Computed properties of ZrWMo2N4 (P-3m1)

The starting structure is that of MoN (P6_3/mmc), with 1/4 of the Mo replaced by W and 1/4 of the Mo replaced by Zr in one ordered arrangement.

The geometry is from PBE (Quantum ESPRESSO, 50 Ry cutoff) under symmetry constraints. Values from the machine-learned potential PET-OMat-S follow a separate relaxation.

Computing times, on virtual CPUs of a shared server
Method | k-points | One run
PBE (Quantum ESPRESSO) | 14×14×3 | 2.1 min on 4 CPUs
PET-OMat-S | n/a | under 1 s on 1 CPU
One run is the wall time to compute the 8-atom cell from scratch, at fixed geometry with those k-points, plus any analysis of its bands, orbitals and charges, which differs between methods.

A machine-learned potential finds that this structure, once disturbed, distorts and gains at least 13 meV per atom. The density of states is a broadened average over interpolated bands, and can be 20% or more from the value at the Fermi level itself.

The crystal is trigonal (P-3m1). Its primitive cell in extended XYZ format, in Å:
8
Lattice="-1.453 2.5167 0 -1.453 -2.5167 0 0 0 11.6028" pbc="T T T"
N -1.453 0.839 10.21
N -1.453 -0.839 1.393
N -1.453 0.839 4.216
N -1.453 -0.839 7.387
Zr 0 0 5.801
Mo 0 0 8.747
Mo 0 0 2.855
W 0 0 0

At 0 K, PET-OMat-S finds it unstable, with imaginary vibration in a supercell of 32 atoms (down to 121i cm⁻¹).

Property | Method and value
Formation energy (eV/atom) | PBE gives −0.571, PET-OMat-S gives −0.625
Volume per atom (Å³) | PBE gives 10.61, PET-OMat-S gives 10.61
Bulk modulus (GPa) | PET-OMat-S gives 305
Density of states at E_F (states/eV per atom) | PBE gives 0.39

It has no band gap in PBE, and the states at the Fermi level are mainly Mo d and W d.